Relaxed structures: BaSrCrSnO6

Biaxial strain was applied to BaSrCrSnO6 in the (001) plane. Positive strain is tensile. The atoms and the rest of the lattice relaxed, so that the only stress is the imposed one.

BaSrCrSnO6 (F-43m), spin-polarized, relaxed in r2SCAN (VASP):
{"group": "F-43m", "cell": {"a": 7.983}, "sites": [["Ba", "4a", 0, 0, 0], ["Cr", "4d", 0.25, 0.25, 0.75], ["O", "24g", 0.0074, 0.25, 0.75], ["Sn", "4c", 0.25, 0.25, 0.25], ["Sr", "4b", 0, 0, 0.5]]}

BaSrCrSnO6 (F-43m), spin-polarized, relaxed in PBEsol (VASP):
{"group": "F-43m", "cell": {"a": 7.941}, "sites": [["Ba", "4a", 0, 0, 0], ["Cr", "4c", 0.25, 0.25, 0.25], ["O", "24g", 0.0085, 0.25, 0.25], ["Sn", "4d", 0.25, 0.25, 0.75], ["Sr", "4b", 0, 0, 0.5]]}

BaSrCrSnO6 (F-43m), -3% biaxial strain in the (001) plane, spin-polarized, relaxed in r2SCAN (VASP):
{"group": "I-4m2", "cell": {"a": 5.476, "c": 8.207}, "sites": [["Ba", "2a", 0, 0, 0], ["Cr", "2d", 0, 0.5, 0.75], ["O", "4f", 0, 0.5, 0.5031], ["O", "8h", 0.2404, 0.2596, 0.75], ["Sn", "2c", 0, 0.5, 0.25], ["Sr", "2b", 0, 0, 0.5]]}

BaSrCrSnO6 (F-43m), -3% biaxial strain in the (001) plane, spin-polarized, relaxed in PBEsol (VASP):
{"group": "I-4m2", "cell": {"a": 5.447, "c": 8.119}, "sites": [["Ba", "2a", 0, 0, 0], ["Cr", "2d", 0, 0.5, 0.75], ["O", "4f", 0, 0.5, 0.5072], ["O", "8h", 0.2408, 0.2592, 0.75], ["Sn", "2c", 0, 0.5, 0.25], ["Sr", "2b", 0, 0, 0.5]]}

BaSrCrSnO6 (F-43m), -1.5% biaxial strain in the (001) plane, spin-polarized, relaxed in r2SCAN (VASP):
{"group": "I-4m2", "cell": {"a": 5.56, "c": 8.121}, "sites": [["Ba", "2a", 0, 0, 0], ["Cr", "2d", 0, 0.5, 0.75], ["O", "4f", 0, 0.5, 0.503], ["O", "8h", 0.2401, 0.2599, 0.75], ["Sn", "2c", 0, 0.5, 0.25], ["Sr", "2b", 0, 0, 0.5]]}

BaSrCrSnO6 (F-43m), -1.5% biaxial strain in the (001) plane, spin-polarized, relaxed in PBEsol (VASP):
{"group": "I-4m2", "cell": {"a": 5.531, "c": 8.026}, "sites": [["Ba", "2a", 0, 0, 0], ["Cr", "2d", 0, 0.5, 0.75], ["O", "4f", 0, 0.5, 0.5078], ["O", "8h", 0.2411, 0.2589, 0.75], ["Sn", "2c", 0, 0.5, 0.25], ["Sr", "2b", 0, 0, 0.5]]}

BaSrCrSnO6 (F-43m), +1.5% biaxial strain in the (001) plane, spin-polarized, relaxed in r2SCAN (VASP):
{"group": "I-4m2", "cell": {"a": 5.73, "c": 7.884}, "sites": [["Ba", "2a", 0, 0, 0], ["Cr", "2d", 0, 0.5, 0.75], ["O", "4f", 0, 0.5, 0.51], ["O", "8h", 0.2441, 0.2559, 0.75], ["Sn", "2c", 0, 0.5, 0.25], ["Sr", "2b", 0, 0, 0.5]]}

BaSrCrSnO6 (F-43m), +1.5% biaxial strain in the (001) plane, spin-polarized, relaxed in PBEsol (VASP):
{"group": "I-4m2", "cell": {"a": 5.699, "c": 7.863}, "sites": [["Ba", "2a", 0, 0, 0], ["Cr", "2d", 0, 0.5, 0.75], ["O", "4f", 0, 0.5, 0.5095], ["O", "8h", 0.242, 0.258, 0.75], ["Sn", "2c", 0, 0.5, 0.25], ["Sr", "2b", 0, 0, 0.5]]}

BaSrCrSnO6 (F-43m), +3% biaxial strain in the (001) plane, spin-polarized, relaxed in r2SCAN (VASP):
{"group": "I-4m2", "cell": {"a": 5.814, "c": 7.819}, "sites": [["Ba", "2a", 0, 0, 0], ["Cr", "2d", 0, 0.5, 0.75], ["O", "4f", 0, 0.5, 0.5105], ["O", "8h", 0.2447, 0.2553, 0.75], ["Sn", "2c", 0, 0.5, 0.25], ["Sr", "2b", 0, 0, 0.5]]}

BaSrCrSnO6 (F-43m), +3% biaxial strain in the (001) plane, spin-polarized, relaxed in PBEsol (VASP):
{"group": "I-4m2", "cell": {"a": 5.784, "c": 7.79}, "sites": [["Ba", "2a", 0, 0, 0], ["Cr", "2d", 0, 0.5, 0.75], ["O", "4f", 0, 0.5, 0.5106], ["O", "8h", 0.2429, 0.2571, 0.75], ["Sn", "2c", 0, 0.5, 0.25], ["Sr", "2b", 0, 0, 0.5]]}

BaSrCrSnO6 (F-43m), +3% biaxial strain in the (001) plane, other dimensions held, spin-polarized, relaxed in r2SCAN (VASP):
{"group": "I-4m2", "cell": {"a": 5.814, "c": 7.983}, "sites": [["Ba", "2a", 0, 0, 0], ["Cr", "2d", 0, 0.5, 0.75], ["O", "4f", 0, 0.5, 0.5106], ["O", "8h", 0.2447, 0.2552, 0.75], ["Sn", "2c", 0, 0.5, 0.25], ["Sr", "2b", 0, 0, 0.5]]}

BaSrCrSnO6 (F-43m), +3% biaxial strain in the (001) plane, other dimensions held, spin-polarized, relaxed in PBEsol (VASP):
{"group": "I-4m2", "cell": {"a": 5.784, "c": 7.941}, "sites": [["Ba", "2a", 0, 0, 0], ["Cr", "2d", 0, 0.5, 0.75], ["O", "4f", 0, 0.5, 0.51], ["O", "8h", 0.2425, 0.2575, 0.75], ["Sn", "2c", 0, 0.5, 0.25], ["Sr", "2b", 0, 0, 0.5]]}
